In2Al5P5N2 (R3m)

In2Al5P5N2 was derived from In2Al5P5As2 (R3m; itself made from AlP by substitution) by replacing As by N.

How was it computed?
VASP relaxed the cell in r2SCAN, with PBE PAW potentials (N, Al, P, In_d), a 520 eV cutoff, Gaussian smearing of 0.02 eV. A copy was also relaxed with PBEsol (VASP) and the machine-learned potential MACE-MPA-0.

Computing times, on virtual CPUs of a shared Intel Xeon server
Method | k-points | One run
r2SCAN (VASP) | 7×7×7 | 4 min on 6 CPUs
PBEsol (VASP) | 7×7×7 | 2.9 min on 4 CPUs
MS1 (VASP) | 7×7×7 | 7.5 min on 2 CPUs
HSE06 (VASP) | 4×4×4 | 15 min on 16 CPUs
MACE-MPA-0 | n/a | under 1 s on 1 CPU
One run is the wall time to compute the 14-atom cell from scratch, at fixed geometry with those k-points, plus any analysis of its bands, orbitals and charges, which differs between methods.

A machine-learned potential finds that this structure, once disturbed, distorts and gains at least 120 meV per atom. The formation energy's elemental references include orthorhombic P.

Where are the atoms?
The crystal is trigonal, R3m (No. 160, hexagonal axes), with a = 3.740 Å, c = 65.018 Å. Its sites are Al 3a (0, 0, 0.0126), 3a (0, 0, 0.7154), 3a (0, 0, 0.4188), 3a (0, 0, 0.1354), 3a (0, 0, 0.8515); P 3a (0, 0, 0.0992), 3a (0, 0, 0.8153), 3a (0, 0, 0.5313), 3a (0, 0, 0.2543), 3a (0, 0, 0.9768); N 3a (0, 0, 0.6868), 3a (0, 0, 0.3899); In 3a (0, 0, 0.5701), 3a (0, 0, 0.2927).

What is known of its stability?
At 0 K, MACE-MPA-0 finds it unstable, with imaginary vibration in a supercell of 56 atoms (down to 78i cm⁻¹).

What does the calculation predict?
Property | Method and value
Formation energy (eV/atom) | r2SCAN gives −0.531, PBEsol gives −0.397, MACE-MPA-0 gives −0.432
Volume per atom (Å³) | r2SCAN gives 18.75, PBEsol gives 18.66, MACE-MPA-0 gives 19.26
Bulk modulus (GPa) | MACE-MPA-0 gives 86

It has no band gap in r2SCAN.